Relaxed structures: TiWTe8

Biaxial strain was applied to TiWTe8 in the (001) plane. Positive strain is tensile. The atoms and the rest of the lattice relaxed, so that the only stress is the imposed one.

TiWTe8 (P422), -2.4% biaxial strain in the (001) plane, relaxed in PBEsol (VASP):
{"group": "P422", "cell": {"a": 6.273, "c": 6.81}, "sites": [["Te", "8p", 0.1519, 0.3249, 0.2451], ["Ti", "1b", 0, 0, 0.5], ["W", "1a", 0, 0, 0]]}

TiWTe8 (P422), -1.2% biaxial strain in the (001) plane, relaxed in PBEsol (VASP):
{"group": "P422", "cell": {"a": 6.35, "c": 6.785}, "sites": [["Te", "8p", 0.1487, 0.3236, 0.245], ["Ti", "1b", 0, 0, 0.5], ["W", "1a", 0, 0, 0]]}

TiWTe8 (P422), +1.2% biaxial strain in the (001) plane, relaxed in PBEsol (VASP):
{"group": "P422", "cell": {"a": 6.504, "c": 6.735}, "sites": [["Te", "8p", 0.1423, 0.3209, 0.2448], ["Ti", "1b", 0, 0, 0.5], ["W", "1a", 0, 0, 0]]}

TiWTe8 (P422), +2.4% biaxial strain in the (001) plane, relaxed in PBEsol (VASP):
{"group": "P422", "cell": {"a": 6.581, "c": 6.707}, "sites": [["Te", "8p", 0.1391, 0.3193, 0.2449], ["Ti", "1b", 0, 0, 0.5], ["W", "1a", 0, 0, 0]]}

TiWTe8 (P422), +2.4% biaxial strain in the (001) plane, other dimensions held, relaxed in PBEsol (VASP):
{"group": "P422", "cell": {"a": 6.581, "c": 6.765}, "sites": [["Te", "8p", 0.1387, 0.3185, 0.2446], ["Ti", "1b", 0, 0, 0.5], ["W", "1a", 0, 0, 0]]}
